Magnetic moments of Mg8Mn2Zn3C4 (Cmmm)

The starting structure is that of Rh8Zn5B4 (Cmmm), with the Zn on one of its sites replaced by Mn, Rh replaced by Mg, and B replaced by C.

VASP relaxed the atoms and the lattice in PBE, with PBE PAW potentials (C, Mg, Mn_pv, Zn), a 520 eV cutoff, Gaussian smearing of 0.1 eV and 3×3×8 k-points along the computed cell's own vectors. The spins are collinear and spin–orbit coupling is left out, so no moment has an orbital part. An atom's moment is the part within a sphere round it, so the atoms' moments needn't add up to the cell's. In a test, such moments on V to Ni lay typically 0.2 to 0.4 μB from measured ordered moments. In a test, a search of spin orders like the one below ended with antiparallel spins for three in four known antiferromagnets, and with parallel ones for seven in eight ferromagnets.

Computing times, on virtual CPUs of a shared Intel Xeon server
Method | k-points | Work | Runs | Total CPU time
PBE (VASP) | 3×3×8 | 1 cell of 17 atoms, relaxed | 7 | 63 min
A total includes any relaxation, mostly from another method's geometry, and further runs for band edges, spin states, other properties or references, whose cells and meshes can differ.

A machine-learned potential finds that the relaxed structure, once disturbed, distorts and gains about 129 meV per atom or more. The atoms moved far, or the cell changed much in shape, as it relaxed. So its bonds may not be those of the starting structure. The PBE formation energy is against the pure elements, each relaxed by the same method, and has no fitted corrections. In a test on known compounds, such values lay typically 0.05 eV per atom from measured enthalpies, and over 0.18 in one case of ten.

The crystal is orthorhombic (Cmmm). Its 17-atom cell in JSON:
{"lattice_angstrom": [[4.824, -7.7882, 0.0], [4.824, 7.7882, 0.0], [0.0, 0.0, 3.2205]], "species": ["C", "C", "C", "C", "Mg", "Mg", "Mg", "Mg", "Mg", "Mg", "Mg", "Mg", "Mn", "Mn", "Zn", "Zn", "Zn"], "fractional": [[0.4478, 0.1921, 0.5], [0.1921, 0.4478, 0.5], [0.5522, 0.8079, 0.5], [0.8079, 0.5522, 0.5], [0.622, 0.378, 0.0], [0.378, 0.622, 0.0], [0.9184, 0.7375, 0.0], [0.0816, 0.2625, 0.0], [0.5, 0.0, 0.0], [0.2625, 0.0816, 0.0], [0.7375, 0.9184, 0.0], [0.0, 0.5, 0.0], [0.351, 0.351, 0.5], [0.649, 0.649, 0.5], [0.2109, 0.7891, 0.5], [0.7891, 0.2109, 0.5], [0.0, 0.0, 0.5]]}

Spin moments in μB, in the same order of atoms:
PBE: −0.12 −0.12 −0.12 −0.12 −0.01 −0.01 −0.01 −0.01 0.01 −0.01 −0.01 0.01 2.46 2.46 −0.01 −0.01 −0.02

Property | Method and value
Net spin moment of the 17-atom cell | PBE gives 4.20 μB
Formation energy | PBE gives 0.418 eV/atom
Volume | PBE gives 14.23 Å³ per atom

In PBE the state given has parallel spins, and no gap or one of under 0.1 eV. Its spins started with sizes of 4 μB on Mn. The crystal was first relaxed from a start with parallel spins, and one other pattern of signs was then tried at that geometry. The first state is the one given. The other had antiparallel spins that cancel, and lay 33 meV per atom of Mn above it. An order that wasn't tried may lie lower. The relaxation kept the symmetry of the atoms and their starting spins. Any distortions of under 0.02 Å were then averaged out.

As the formation energy is positive, the crystal is unstable against its elements in this method.